Crystal record: LiMn2F7 (C2/c)

The starting structure is Materials Project mp-763425.

VASP relaxed the atoms and the lattice in PBE+U, with PBE PAW potentials (Li_sv, F, Mn_pv), a 520 eV cutoff, Gaussian smearing of 0.05 eV, U = 3.9 eV on Mn d and 5×5×4 k-points along the computed cell's own vectors. r2SCAN was run once at that geometry, with no U, from the same starting spins. The spins are collinear and spin–orbit coupling is left out, so no moment has an orbital part. An atom's moment is the part within a sphere round it, so the atoms' moments needn't add up to the cell's. In a test, such moments on V to Ni lay typically 0.2 to 0.4 μB from measured ordered moments. In a test, a search of spin orders like the one below ended with antiparallel spins for three in four known antiferromagnets, and with parallel ones for seven in eight ferromagnets.

Computing times, on virtual CPUs of a shared Intel Xeon server
Method | k-points | Work | Runs | Total CPU time
PBE+U (VASP) | 5×5×4 | 1 cell of 20 atoms, relaxed | 4 | 3.4 h
r2SCAN (VASP) | 5×5×4 | 1 cell of 20 atoms, fixed geometry | 1 | 2.4 h
A total includes any relaxation, mostly from another method's geometry, and further runs for band edges, spin states, other properties or references, whose cells and meshes can differ.

The PBE+U formation energy is against the pure elements, each relaxed by the same method but with no U on Mn. It includes the fitted corrections of Wang et al. (2021) that the Materials Project uses: −0.462 eV for each F and −1.668 eV for each Mn. In a test on known compounds, such values lay typically 0.05 eV per atom from measured enthalpies, and over 0.18 in one case of ten. It doesn't show whether the crystal is stable against other compounds.

Property | Method and value
Net spin moment of the 20-atom cell | PBE+U gives 16.00 μB, r2SCAN gives 16.00 μB
Formation energy | PBE+U gives −2.868 eV/atom
Volume | PBE+U gives 12.25 Å³ per atom

In PBE+U the state given has parallel spins, and a gap at the computed k-points. Its spins started with sizes of 5 μB on Mn. The crystal was first relaxed from a start with parallel spins, and two other patterns of signs were then tried at that geometry. The first state is the one given. The nearest other had antiparallel spins that cancel, and lay 3 meV per atom of Mn above it. So small a difference leaves the true order open. The relaxation kept the symmetry of the atoms and their starting spins. Any distortions of under 0.02 Å were then averaged out.

The crystal is monoclinic (C2/c). Its 20-atom cell in JSON:
{"lattice_angstrom": [[8.5735, -2.5528, -0.0247], [8.5735, 2.5528, -0.0247], [-0.0429, 0.0, 5.5956]], "species": ["Li", "Li", "F", "F", "F", "F", "F", "F", "F", "F", "F", "F", "F", "F", "F", "F", "Mn", "Mn", "Mn", "Mn"], "fractional": [[0.5, 0.0, 0.0], [0.0, 0.5, 0.5], [0.3455, 0.5063, 0.0719], [0.5063, 0.3455, 0.5719], [0.7797, 0.9406, 0.008], [0.9406, 0.7797, 0.508], [0.4004, 0.1888, 0.3036], [0.1888, 0.4004, 0.8036], [0.8112, 0.5996, 0.1964], [0.5996, 0.8112, 0.6964], [0.0594, 0.2203, 0.492], [0.2203, 0.0594, 0.992], [0.4937, 0.6545, 0.4281], [0.6545, 0.4937, 0.9281], [0.1168, 0.8832, 0.75], [0.8832, 0.1168, 0.25], [0.1518, 0.6389, 0.7895], [0.6389, 0.1518, 0.2895], [0.3611, 0.8482, 0.7105], [0.8482, 0.3611, 0.2105]]}

Spin moments in μB, in the same order of atoms:
PBE+U: 0.00 0.00 0.03 0.03 0.02 0.02 −0.01 −0.01 −0.01 −0.01 0.02 0.02 0.03 0.03 0.00 0.00 3.87 3.87 3.87 3.87
r2SCAN: 0.00 0.00 0.05 0.05 0.03 0.03 0.01 0.01 0.01 0.01 0.03 0.03 0.05 0.05 0.02 0.02 3.79 3.79 3.79 3.79